Relaxed structures: Mg2AuSn

In Mg2AuSn, one Au atom in 8 was replaced by Ni, Ga or Ag. All runs used one cell of 32 atoms, in which the atoms and the lattice relaxed.

Mg2AuSn (P4/mmm), relaxed in PBEsol:
{"group": "P4/mmm", "cell": {"a": 3.247, "c": 7.747}, "sites": [["Au", "1c", 0.5, 0.5, 0], ["Mg", "2g", 0, 0, 0.2081], ["Sn", "1d", 0.5, 0.5, 0.5]]}

Mg2AuSn (P4/mmm), relaxed in r2SCAN+rVV10:
{"group": "P4/mmm", "cell": {"a": 3.24, "c": 7.759}, "sites": [["Au", "1c", 0.5, 0.5, 0], ["Mg", "2g", 0, 0, 0.2078], ["Sn", "1d", 0.5, 0.5, 0.5]]}

Mg2AuSn (P4/mmm), relaxed in HSE06:
{"group": "P4/mmm", "cell": {"a": 3.267, "c": 7.811}, "sites": [["Au", "1c", 0.5, 0.5, 0], ["Mg", "2g", 0, 0, 0.2075], ["Sn", "1d", 0.5, 0.5, 0.5]]}

Ni substituting for Au in Mg2AuSn (P4/mmm), 1 in 8, relaxed in r2SCAN:
{"group": "I4/mmm", "cell": {"a": 9.334, "c": 14.887}, "sites": [["Au", "2b", 0, 0, 0.5], ["Au", "4c", 0, 0.5, 0], ["Au", "8h", 0.2444, 0.2444, 0], ["Mg", "16n", 0, 0.2438, 0.1039], ["Mg", "16n", 0, 0.2503, 0.3954], ["Ni", "2a", 0, 0, 0], ["Sn", "4d", 0, 0.5, 0.25], ["Sn", "4e", 0, 0, 0.2493], ["Sn", "8f", 0.25, 0.25, 0.25]]}

Ni substituting for Au in Mg2AuSn (P4/mmm), 1 in 8, relaxed in PBEsol:
{"group": "I4/mmm", "cell": {"a": 9.289, "c": 14.893}, "sites": [["Au", "2b", 0, 0, 0.5], ["Au", "4c", 0, 0.5, 0], ["Au", "8h", 0.2454, 0.2454, 0], ["Mg", "16n", 0, 0.2435, 0.1038], ["Mg", "16n", 0, 0.2504, 0.3953], ["Ni", "2a", 0, 0, 0], ["Sn", "4d", 0, 0.5, 0.25], ["Sn", "4e", 0, 0, 0.2496], ["Sn", "8f", 0.25, 0.25, 0.25]]}

Ni substituting for Au in Mg2AuSn (P4/mmm), 1 in 8, relaxed in r2SCAN+rVV10:
{"group": "I4/mmm", "cell": {"a": 9.298, "c": 14.811}, "sites": [["Au", "2b", 0, 0, 0.5], ["Au", "4c", 0, 0.5, 0], ["Au", "8h", 0.2447, 0.2447, 0], ["Mg", "16n", 0, 0.2439, 0.1042], ["Mg", "16n", 0, 0.2502, 0.3951], ["Ni", "2a", 0, 0, 0], ["Sn", "4d", 0, 0.5, 0.25], ["Sn", "4e", 0, 0, 0.2493], ["Sn", "8f", 0.25, 0.25, 0.25]]}

Ni substituting for Au in Mg2AuSn (P4/mmm), 1 in 8, relaxed in HSE06:
{"group": "I4/mmm", "cell": {"a": 9.363, "c": 14.946}, "sites": [["Au", "2b", 0, 0, 0.5], ["Au", "4c", 0, 0.5, 0], ["Au", "8h", 0.2454, 0.2454, 0], ["Mg", "16n", 0, 0.2429, 0.1037], ["Mg", "16n", 0, 0.2505, 0.3952], ["Ni", "2a", 0, 0, 0], ["Sn", "4d", 0, 0.5, 0.25], ["Sn", "4e", 0, 0, 0.2498], ["Sn", "8f", 0.25, 0.25, 0.25]]}

Ag substituting for Au in Mg2AuSn (P4/mmm), 1 in 8, relaxed in r2SCAN:
{"group": "I4/mmm", "cell": {"a": 9.431, "c": 14.785}, "sites": [["Ag", "2a", 0, 0, 0], ["Au", "2b", 0, 0, 0.5], ["Au", "4c", 0, 0.5, 0], ["Au", "8h", 0.2443, 0.2443, 0], ["Mg", "16n", 0, 0.2489, 0.3958], ["Mg", "16n", 0, 0.2542, 0.1068], ["Sn", "4d", 0, 0.5, 0.25], ["Sn", "4e", 0, 0, 0.2483], ["Sn", "8f", 0.25, 0.25, 0.25]]}

Ag substituting for Au in Mg2AuSn (P4/mmm), 1 in 8, relaxed in PBEsol:
{"group": "I4/mmm", "cell": {"a": 9.329, "c": 14.983}, "sites": [["Ag", "2a", 0, 0, 0], ["Au", "2b", 0, 0, 0.5], ["Au", "4c", 0, 0.5, 0], ["Au", "8h", 0.2451, 0.2451, 0], ["Mg", "16n", 0, 0.2492, 0.3959], ["Mg", "16n", 0, 0.2536, 0.1065], ["Sn", "4d", 0, 0.5, 0.25], ["Sn", "4e", 0, 0, 0.2486], ["Sn", "8f", 0.25, 0.25, 0.25]]}

Ag substituting for Au in Mg2AuSn (P4/mmm), 1 in 8, relaxed in r2SCAN+rVV10:
{"group": "I4/mmm", "cell": {"a": 9.394, "c": 14.705}, "sites": [["Ag", "2a", 0, 0, 0], ["Au", "2b", 0, 0, 0.5], ["Au", "4c", 0, 0.5, 0], ["Au", "8h", 0.2446, 0.2446, 0], ["Mg", "16n", 0, 0.2489, 0.3954], ["Mg", "16n", 0, 0.254, 0.1071], ["Sn", "4d", 0, 0.5, 0.25], ["Sn", "4e", 0, 0, 0.2483], ["Sn", "8f", 0.25, 0.25, 0.25]]}

Ag substituting for Au in Mg2AuSn (P4/mmm), 1 in 8, relaxed in HSE06:
{"group": "I4/mmm", "cell": {"a": 9.468, "c": 14.833}, "sites": [["Ag", "2a", 0, 0, 0], ["Au", "2b", 0, 0, 0.5], ["Au", "4c", 0, 0.5, 0], ["Au", "8h", 0.2446, 0.2446, 0], ["Mg", "16n", 0, 0.2488, 0.3958], ["Mg", "16n", 0, 0.2543, 0.1068], ["Sn", "4d", 0, 0.5, 0.25], ["Sn", "4e", 0, 0, 0.2486], ["Sn", "8f", 0.25, 0.25, 0.25]]}
